Relaxed structures: PtZn2Al

One point defect at a time was put into PtZn2Al: Al vacancy; Al-on-Zn antisite; Pt-on-Zn antisite. The perfect cell has 32 atoms. Its lattice was held, and the atoms relaxed.

A neutral Al vacancy in PtZn2Al (P63/mmc), 32-atom cell, relaxed in r2SCAN:
{"group": "P-6m2", "cell": {"a": 8.44, "c": 8.012}, "sites": [["Al", "1a", 0, 0, 0], ["Al", "3j", 0.0012, 0.5006, 0], ["Al", "3k", 0.0027, 0.5013, 0.5], ["Pt", "1d", "1/3", "2/3", 0.5], ["Pt", "1e", "2/3", "1/3", 0], ["Pt", "3j", 0.1666, 0.3332, 0], ["Pt", "3k", 0.3365, 0.1683, 0.5], ["Zn", "2h", "1/3", "2/3", 0.1775], ["Zn", "2i", "2/3", "1/3", 0.3241], ["Zn", "6n", 0.1555, 0.311, 0.3306], ["Zn", "6n", 0.334, 0.167, 0.1741]]}

A neutral Al vacancy in PtZn2Al (P63/mmc), 32-atom cell, relaxed in PBEsol:
{"group": "P-6m2", "cell": {"a": 8.424, "c": 7.958}, "sites": [["Al", "1b", 0, 0, 0.5], ["Al", "3j", 0.0019, 0.501, 0], ["Al", "3k", 0.0014, 0.5007, 0.5], ["Pt", "1c", "1/3", "2/3", 0], ["Pt", "1f", "2/3", "1/3", 0.5], ["Pt", "3j", 0.334, 0.167, 0], ["Pt", "3k", 0.1665, 0.3331, 0.5], ["Zn", "2h", "1/3", "2/3", 0.3225], ["Zn", "2i", "2/3", "1/3", 0.175], ["Zn", "6n", 0.1556, 0.3113, 0.1696], ["Zn", "6n", 0.3348, 0.1674, 0.326]]}

A neutral Al-on-Zn antisite in PtZn2Al (P63/mmc), 32-atom cell, relaxed in r2SCAN:
{"group": "P3m1", "cell": {"a": 8.44, "c": 8.012}, "sites": [["Al", "1a", 0, 0, 0.4179], ["Al", "1c", "2/3", "1/3", 0.2584], ["Al", "1c", "2/3", "1/3", 0.7585], ["Al", "3d", 0.1669, 0.3339, 0.7494], ["Al", "3d", 0.168, 0.336, 0.2409], ["Pt", "1a", 0, 0, 0.7369], ["Pt", "1b", "1/3", "2/3", 0.2503], ["Pt", "3d", 0.3283, 0.1642, 0.254], ["Pt", "3d", 0.5001, 0.0003, 0.7519], ["Zn", "1a", 0, 0, 0.0685], ["Zn", "1b", "1/3", "2/3", 0.5788], ["Zn", "1b", "1/3", "2/3", 0.9239], ["Zn", "3d", 0.0041, 0.5021, 0.4237], ["Zn", "3d", 0.332, 0.166, 0.924], ["Zn", "3d", 0.3415, 0.1708, 0.5796], ["Zn", "3d", 0.5024, 0.0049, 0.0788]]}

A neutral Al-on-Zn antisite in PtZn2Al (P63/mmc), 32-atom cell, relaxed in PBEsol:
{"group": "P3m1", "cell": {"a": 8.424, "c": 7.958}, "sites": [["Al", "1a", 0, 0, 0.5812], ["Al", "1c", "2/3", "1/3", 0.2386], ["Al", "1c", "2/3", "1/3", 0.7383], ["Al", "3d", 0.1669, 0.3339, 0.2509], ["Al", "3d", 0.168, 0.3361, 0.762], ["Pt", "1a", 0, 0, 0.2623], ["Pt", "1b", "1/3", "2/3", 0.7495], ["Pt", "3d", 0.3283, 0.1642, 0.746], ["Pt", "3d", 0.5002, 0.0003, 0.248], ["Zn", "1a", 0, 0, 0.9314], ["Zn", "1b", "1/3", "2/3", 0.0757], ["Zn", "1b", "1/3", "2/3", 0.4208], ["Zn", "3d", 0.0056, 0.5028, 0.5762], ["Zn", "3d", 0.3312, 0.1656, 0.0759], ["Zn", "3d", 0.3428, 0.1714, 0.4204], ["Zn", "3d", 0.5032, 0.0064, 0.9213]]}

A neutral Pt-on-Zn antisite in PtZn2Al (P63/mmc), 32-atom cell, relaxed in r2SCAN:
{"group": "P3m1", "cell": {"a": 8.44, "c": 8.012}, "sites": [["Al", "1c", "2/3", "1/3", 0.2146], ["Al", "1c", "2/3", "1/3", 0.7257], ["Al", "3d", 0.1628, 0.3257, 0.2825], ["Al", "3d", 0.1664, 0.3327, 0.7531], ["Pt", "1a", 0, 0, 0.4157], ["Pt", "1a", 0, 0, 0.7704], ["Pt", "1b", "1/3", "2/3", 0.2537], ["Pt", "3d", 0.0003, 0.5001, 0.7467], ["Pt", "3d", 0.3433, 0.1716, 0.2398], ["Zn", "1a", 0, 0, 0.0842], ["Zn", "1b", "1/3", "2/3", 0.5752], ["Zn", "1b", "1/3", "2/3", 0.923], ["Zn", "3d", 0.0135, 0.5068, 0.0756], ["Zn", "3d", 0.3197, 0.1599, 0.5721], ["Zn", "3d", 0.3423, 0.1712, 0.9201], ["Zn", "3d", 0.5068, 0.0137, 0.4225]]}

A neutral Pt-on-Zn antisite in PtZn2Al (P63/mmc), 32-atom cell, relaxed in PBEsol:
{"group": "P3m1", "cell": {"a": 8.424, "c": 7.958}, "sites": [["Al", "1c", "2/3", "1/3", 0.2747], ["Al", "1c", "2/3", "1/3", 0.7996], ["Al", "3d", 0.1633, 0.3265, 0.7128], ["Al", "3d", 0.1663, 0.3326, 0.2488], ["Pt", "1a", 0, 0, 0.2286], ["Pt", "1a", 0, 0, 0.5823], ["Pt", "1b", "1/3", "2/3", 0.7471], ["Pt", "3d", 0.0004, 0.5002, 0.2535], ["Pt", "3d", 0.3431, 0.1715, 0.7591], ["Zn", "1a", 0, 0, 0.9141], ["Zn", "1b", "1/3", "2/3", 0.0787], ["Zn", "1b", "1/3", "2/3", 0.426], ["Zn", "3d", 0.0161, 0.5081, 0.9245], ["Zn", "3d", 0.3207, 0.1603, 0.4267], ["Zn", "3d", 0.3424, 0.1712, 0.0795], ["Zn", "3d", 0.5094, 0.0189, 0.5781]]}
